Relaxed structures: SnGe3Te4

One point defect at a time was put into SnGe3Te4: Ge vacancy (site 3 of 3); Ge-on-Te antisite (site 3 of 4); Sn-on-Te antisite (site 4 of 4). The perfect cell has 32 atoms. Its lattice was held, and the atoms relaxed.

A neutral Ge vacancy (site 3 of 3) in SnGe3Te4 (Pm), 32-atom cell, relaxed in r2SCAN+rVV10:
31
Lattice="4.9096 0 7.3036 -7.3622 8.4798 -0.0014 -7.3622 -8.4798 -0.0014" pbc="T T T"
Sn -3.675 2.12 0.021
Sn -11.002 -2.215 0.11
Sn -3.639 -2.025 0.111
Sn -11.075 2.12 0.062
Te -6.191 -6.36 2.116
Te -6.186 -2.151 2.132
Te -6.186 6.391 2.132
Te -2.443 -4.276 2.182
Te -9.805 0.036 2.181
Te -2.473 -0.019 2.182
Te -6.136 2.12 2.165
Te -2.473 4.259 2.182
Ge -4.948 -8.395 3.52
Ge -4.948 -4.325 3.52
Ge -8.64 -2.132 3.596
Ge -1.278 -2.108 3.598
Ge -4.875 -0.041 3.559
Ge -4.875 4.281 3.559
Ge -8.502 2.12 3.704
Te -3.631 -6.36 5.698
Te -0.077 -4.242 5.691
Te -3.601 -2.114 5.727
Te -7.44 0.002 5.689
Te -0.065 -0.007 5.68
Te -3.596 2.12 5.687
Te -0.065 4.247 5.68
Te -3.601 6.353 5.727
Ge -2.397 -4.251 7.169
Ge -9.759 0.011 7.168
Ge -2.439 0.031 7.158
Ge -2.439 4.209 7.158

A neutral Ge vacancy (site 3 of 3) in SnGe3Te4 (Pm), 32-atom cell, relaxed in rVV10:
31
Lattice="5.0204 0 7.5043 -7.528 8.6746 -0.0017 -7.528 -8.6746 -0.0017" pbc="T T T"
Sn -11.341 2.169 0.05
Sn -11.245 -2.287 0.075
Sn -3.717 -2.05 0.077
Te -6.363 -6.506 2.19
Te -2.498 -4.369 2.244
Te -6.32 -2.197 2.206
Te -10.026 0.032 2.243
Te -2.51 -0.007 2.229
Te -6.264 2.169 2.229
Te -2.51 4.344 2.229
Te -6.32 6.534 2.206
Ge -5.079 -8.592 3.612
Ge -5.079 -4.42 3.612
Ge -4.972 -0.029 3.649
Ge -4.972 4.367 3.649
Ge -8.824 -2.191 3.665
Ge -1.296 -2.146 3.667
Ge -8.7 2.169 3.766
Te -0.074 0.009 5.849
Te -0.074 4.329 5.849
Te -3.691 -6.506 5.878
Te -0.075 -4.322 5.869
Te -3.678 -2.166 5.905
Te -7.603 -0.015 5.867
Te -3.689 2.169 5.872
Te -3.678 6.504 5.905
Ge -2.455 -4.347 7.381
Ge -9.983 0.01 7.38
Ge -2.509 0.034 7.366
Ge -2.509 4.304 7.366
Sn 1.278 2.169 7.493

A neutral Ge-on-Te antisite (site 3 of 4) in SnGe3Te4 (Pm), 32-atom cell, relaxed in r2SCAN+rVV10:
32
Lattice="4.9096 0 7.3036 -7.3622 8.4798 -0.0014 -7.3622 -8.4798 -0.0014" pbc="T T T"
Sn -11.032 2.12 0.043
Sn -11.048 -2.126 0.052
Sn -3.685 -2.114 0.053
Te -6.164 2.12 2.134
Te -6.188 -6.36 2.163
Te -2.45 -4.244 2.213
Te -6.159 -2.154 2.176
Te -9.812 0.004 2.212
Te -2.468 0.016 2.177
Te -2.468 4.224 2.177
Te -6.159 6.394 2.176
Ge -8.563 -2.13 3.63
Ge -1.201 -2.11 3.631
Ge -4.949 -0.018 3.553
Ge -1.223 2.12 3.646
Ge -4.949 4.258 3.553
Ge -4.851 -8.336 3.688
Ge -4.851 -4.383 3.688
Ge -8.706 2.12 3.751
Ge -3.574 -6.36 5.505
Te -0.081 -4.235 5.679
Te -3.615 -2.127 5.74
Te -7.443 -0.005 5.678
Te -0.073 0.018 5.717
Te -0.073 4.222 5.717
Te -3.615 6.366 5.74
Te -3.604 2.12 5.776
Ge -2.551 -8.294 6.951
Ge -2.551 -4.426 6.951
Sn 1.518 2.12 7.116
Ge -2.407 0.003 7.256
Ge -2.407 4.237 7.256

A neutral Ge-on-Te antisite (site 3 of 4) in SnGe3Te4 (Pm), 32-atom cell, relaxed in rVV10:
32
Lattice="5.0204 0 7.5043 -7.528 8.6746 -0.0017 -7.528 -8.6746 -0.0017" pbc="T T T"
Sn -11.303 -2.165 0.025
Sn -3.775 -2.172 0.027
Sn -11.298 2.169 0.013
Te -6.317 -6.506 2.228
Te -6.299 -2.21 2.245
Te -2.524 0.013 2.246
Te -6.297 2.169 2.198
Te -2.524 4.325 2.246
Te -6.299 6.548 2.245
Te -2.496 -4.327 2.263
Te -10.024 -0.01 2.261
Ge -4.968 -8.582 3.73
Ge -4.968 -4.43 3.73
Ge -8.758 -2.195 3.721
Ge -1.23 -2.142 3.723
Ge -5.052 -0.028 3.659
Ge -1.257 2.169 3.726
Ge -5.052 4.365 3.659
Ge -8.861 2.169 3.763
Ge -3.605 -6.506 5.746
Te -0.089 -4.333 5.852
Te -3.696 -2.181 5.924
Te -7.616 -0.004 5.851
Te -0.085 0.019 5.894
Te -3.693 2.169 5.933
Te -0.085 4.319 5.894
Te -3.696 6.518 5.924
Ge -2.592 -8.506 7.205
Ge -2.592 -4.506 7.205
Sn 1.533 2.169 7.309
Ge -2.487 0.003 7.429
Ge -2.487 4.334 7.429

A neutral Sn-on-Te antisite (site 4 of 4) in SnGe3Te4 (Pm), 32-atom cell, relaxed in r2SCAN+rVV10:
32
Lattice="4.9096 0 7.3036 -7.3622 8.4798 -0.0014 -7.3622 -8.4798 -0.0014" pbc="T T T"
Sn -11.019 -2.137 0.009
Sn -3.657 -2.103 0.011
Sn -3.693 2.12 0.029
Sn -11.057 2.12 0.074
Sn -6.182 -6.36 1.998
Te -2.456 -4.231 2.192
Te -6.153 -2.101 2.173
Te -9.819 -0.009 2.191
Te -2.453 0.003 2.205
Te -6.171 2.12 2.196
Te -2.453 4.237 2.205
Te -6.153 6.341 2.173
Ge -4.958 -4.302 3.442
Ge -12.32 0.063 3.441
Ge -1.142 2.12 3.495
Ge -4.903 0.003 3.639
Ge -4.903 4.237 3.639
Ge -8.571 -2.132 3.659
Ge -1.209 -2.108 3.66
Ge -8.58 2.12 3.652
Te -3.635 -6.36 5.713
Te -0.068 -4.247 5.695
Te -3.606 -2.133 5.712
Te -7.431 0.007 5.694
Te -0.093 0.002 5.67
Te -3.607 2.12 5.716
Te -0.093 4.238 5.67
Te -3.606 6.373 5.712
Ge -2.39 -8.354 7.248
Ge -2.39 -4.366 7.248
Ge -2.451 -0.039 7.165
Ge -2.451 4.279 7.165

A neutral Sn-on-Te antisite (site 4 of 4) in SnGe3Te4 (Pm), 32-atom cell, relaxed in rVV10:
32
Lattice="5.0204 0 7.5043 -7.528 8.6746 -0.0017 -7.528 -8.6746 -0.0017" pbc="T T T"
Sn -11.269 -2.181 0.001
Sn -3.741 -2.156 0.003
Sn -11.335 2.169 0.043
Sn -3.762 2.169 0.01
Sn -6.33 -6.506 2.105
Te -6.29 -2.158 2.242
Te -6.303 2.169 2.242
Te -6.29 6.495 2.242
Te -2.499 -4.324 2.265
Te -10.027 -0.014 2.263
Te -2.508 0.001 2.273
Te -2.508 4.336 2.273
Ge -12.587 0.049 3.549
Ge -5.059 -4.386 3.551
Ge -8.772 -2.173 3.743
Ge -1.244 -2.164 3.745
Ge -5.016 0 3.7
Ge -8.778 2.169 3.724
Ge -1.233 2.169 3.65
Ge -5.016 4.338 3.7
Te -0.078 -0.003 5.849
Te -0.078 4.341 5.849
Te -3.706 -6.506 5.871
Te -0.072 -4.338 5.855
Te -3.684 -2.18 5.884
Te -7.6 0 5.853
Te -3.676 2.169 5.887
Te -3.684 6.517 5.884
Ge -2.457 -4.428 7.401
Ge -2.49 -0.036 7.371
Ge -9.985 0.091 7.399
Ge -2.49 4.373 7.371
